Relaxed structures: AlB2N3

Hydrostatic pressure was applied to AlB2N3. The atoms and the lattice relaxed at each pressure.

AlB2N3 (C2/m), unstable to distortion according to a learned potential, relaxed in vdW-DF (SIESTA):
{"group": "C2/m", "cell": {"a": 14.281, "b": 2.7, "c": 8.372, "beta": 125.02}, "sites": [["Al", "4i", 0.2484, 0, 0.7437], ["B", "4i", 0.0727, 0.5, 0.3947], ["B", "4i", 0.0793, 0, 0.9065], ["N", "4i", 0.0305, 0.5, 0.8046], ["N", "4i", 0.1241, 0, 0.4906], ["N", "4i", 0.1771, 0, 0.1056]]}

AlB2N3 (C2/m), at 0.5 GPa, relaxed in vdW-DF (SIESTA):
{"group": "C2/m", "cell": {"a": 14.153, "b": 2.698, "c": 8.22, "beta": 124.11}, "sites": [["Al", "4i", 0.25, 0, 0.7472], ["B", "4i", 0.0743, 0.5, 0.3982], ["B", "4i", 0.0775, 0, 0.9029], ["N", "4i", 0.0288, 0.5, 0.8009], ["N", "4i", 0.1258, 0, 0.4939], ["N", "4i", 0.1754, 0, 0.1019]]}

AlB2N3 (C2/m), at 1 GPa, relaxed in vdW-DF (SIESTA):
{"group": "C2/m", "cell": {"a": 13.954, "b": 2.696, "c": 8.181, "beta": 123.64}, "sites": [["Al", "4i", 0.2492, 0, 0.7452], ["B", "4i", 0.0733, 0.5, 0.3964], ["B", "4i", 0.0786, 0, 0.9047], ["N", "4i", 0.0301, 0.5, 0.8025], ["N", "4i", 0.125, 0, 0.4919], ["N", "4i", 0.1761, 0, 0.1039]]}

AlB2N3 (C2/m), at 1.5 GPa, relaxed in vdW-DF (SIESTA):
{"group": "C2/m", "cell": {"a": 13.798, "b": 2.694, "c": 8.126, "beta": 123.15}, "sites": [["Al", "4i", 0.2493, 0, 0.7452], ["B", "4i", 0.0732, 0.5, 0.3967], ["B", "4i", 0.0787, 0, 0.9046], ["N", "4i", 0.0304, 0.5, 0.8021], ["N", "4i", 0.125, 0, 0.4919], ["N", "4i", 0.1758, 0, 0.104]]}
